Monoclinic La2Pd2Cu from first principles

La2Pd2Cu was modelled from La2Au2Cu (C2/m) by replacing Au by Pd.

Structure relaxed by r2SCAN in our DFT code. Relaxed separately: the hybrid HSE06 (our DFT code) and PBEsol (our DFT code).

Computing times, on virtual CPUs of a shared AMD EPYC server
Method | k-points | One run
r2SCAN (our DFT code) | 8×8×3 | 99 s on 1 CPU
PBEsol (our DFT code) | 8×8×3 | 70 s on 1 CPU
r2SCAN+SOC (our DFT code) | 8×8×3 | 86 s on 4 CPUs
HSE06 (our DFT code) | 8×8×3 | 83 s on 8 CPUs
One run is the wall time to compute the 10-atom cell from scratch, at fixed geometry with those k-points, plus any analysis of its bands, orbitals and charges, which differs between methods.

HSE06 tends to make a metal's bands too wide and its moments too large, so a GGA is often nearer to measurement. The density of states is a broadened average over interpolated bands, and can be 20% or more from the value at the Fermi level itself.

The crystal is monoclinic (C2/m). Its primitive cell in JSON:
{"lattice_angstrom": [[5.5041, -2.1296, -0.1501], [5.5041, 2.1296, -0.1501], [-5.3242, 0.0, 10.0929]], "species": ["Cu", "Cu", "La", "La", "La", "La", "Pd", "Pd", "Pd", "Pd"], "fractional": [[0.2749, 0.2749, 0.6815], [0.7251, 0.7251, 0.3185], [0.046, 0.046, 0.3574], [0.954, 0.954, 0.6426], [0.1899, 0.1899, 0.1059], [0.8101, 0.8101, 0.8941], [0.3602, 0.3602, 0.4163], [0.6398, 0.6398, 0.5837], [0.4714, 0.4714, 0.1143], [0.5286, 0.5286, 0.8857]]}

At 0 K, PBEsol finds no imaginary vibration at the zone centre.

Property | r2SCAN | HSE06 | PBEsol
Formation energy (eV/atom) | −0.655 | −0.749 | −0.586
Volume per atom (Å³) | 23.32 | 23.54 | 22.05
Density of states at E_F (states/eV per atom) | 0.64 | 0.51 | 0.70
Highest phonon at Γ (cm⁻¹) | n/a | n/a | 197

It has no band gap in r2SCAN. It has none in HSE06 either. r2SCAN in the program GPAW has no result, as it didn't converge within the allowed steps.